Magnetic moments of ZrNiAs (Pnma)

The starting structure is Materials Project mp-1207428.

Method
VASP relaxed the atoms and the lattice in PBE, with PBE PAW potentials (Ni_pv, As, Zr_sv), a 520 eV cutoff, Gaussian smearing of 0.1 eV and 4×7×4 k-points along the computed cell's own vectors. The spins are collinear and spin–orbit coupling is left out, so no moment has an orbital part. An atom's moment is the part within a sphere round it, so the atoms' moments needn't add up to the cell's.

Computing times, on virtual CPUs of a shared Intel Xeon server
Method | k-points | Work | Runs | Total CPU time
PBE (VASP) | 4×7×4 | 1 cell of 12 atoms, relaxed | 6 | 4.9 h
A total includes any relaxation, mostly from another method's geometry, and further runs for band edges, spin states, other properties or references, whose cells and meshes can differ.

The PBE formation energy is against the pure elements, each relaxed by the same method, and has no fitted corrections. In a test on known compounds, such values lay typically 0.05 eV per atom from measured enthalpies, and over 0.18 in one case of ten. It doesn't show whether the crystal is stable against other compounds.

Structure
The crystal is orthorhombic, Pnma (No. 62), with a = 6.515 Å, b = 3.896 Å, c = 7.340 Å. These and the sites are of the conventional cell, and the computed one has 12 atoms.

Element | Site | Position | Spin moment in PBE (μB)
Ni | 4c | 0.3369, 1/4, 0.4271 | 0.00
As | 4c | 0.2183, 1/4, 0.1070 | 0.00
Zr | 4c | 0.0141, 3/4, 0.3130 | 0.00

Results
Property | Method and value
Net spin moment of the 12-atom cell | PBE gives 0.00 μB
Formation energy | PBE gives −0.901 eV/atom
Volume | PBE gives 15.52 Å³ per atom

In PBE the state given has no atom with a moment of 0.1 μB or more, and no gap or one of under 0.1 eV. Its spins started with sizes of 1.5 μB on Ni. The crystal was first relaxed from a start with parallel spins, and two other patterns of signs were then tried at that geometry. Both ended with much the same moments as the first. An order that wasn't tried may lie lower. The relaxation kept the symmetry of the atoms and their starting spins. Any distortions of under 0.02 Å were then averaged out.